Computed properties of LiSbTa2N4 (I-4m2)

This crystal was derived from LiBiTa2N4 (I-4m2; itself made from MgZrN2 by substitution) by replacing Bi by Sb.

VASP relaxed the cell in PBEsol, with PBE PAW potentials (Li_sv, N, Sb, Ta_pv), a 520 eV cutoff, Gaussian smearing of 0.1 eV. A copy was also relaxed with the machine-learned potential PET-MAD-S 1.6.

Computing times, on virtual CPUs of a shared server
Method | k-points | One run
PBEsol (VASP) | 12×12×12 | 3.7 min on 1 CPU
PET-MAD-S 1.6 | n/a | under 1 s on 1 CPU
One run is the wall time to compute the 8-atom cell from scratch, at fixed geometry with those k-points, plus any analysis of its bands, orbitals and charges, which differs between methods.

The density of states is a broadened average over interpolated bands, and can be 20% or more from the value at the Fermi level itself.

The crystal is tetragonal (I-4m2). Its primitive cell in fractional coordinates:
a, b, c = 5.45, 5.45, 5.45 Å; α, β, γ = 132.24°, 132.24°, 69.85°
Li 0.25 0.75 0.5
N 0.5014 0.0014 0.5
N 0.2461 0.2461 0
N 0.9986 0.4986 0.5
N 0.7539 0.7539 0
Ta 0.75 0.25 0.5
Ta 0 0 0
Sb 0.5 0.5 0

Formation energy (eV/atom): PBEsol gives −0.533, PET-MAD-S 1.6 gives −0.505
Volume per atom (Å³): PBEsol gives 10.87, PET-MAD-S 1.6 gives 10.90
Bulk modulus (GPa): PET-MAD-S 1.6 gives 207
Density of states at E_F (states/eV per atom): PBEsol gives 0.30

It has no band gap in PBEsol, and the states at the Fermi level are mainly Ta d and N p. Local-orbital PBEsol in the program SIESTA disagrees on the formation energy, giving −0.680 eV/atom.

At 0 K, PET-MAD-S 1.6 finds it unstable, with imaginary vibration in a supercell of 64 atoms (down to 41i cm⁻¹).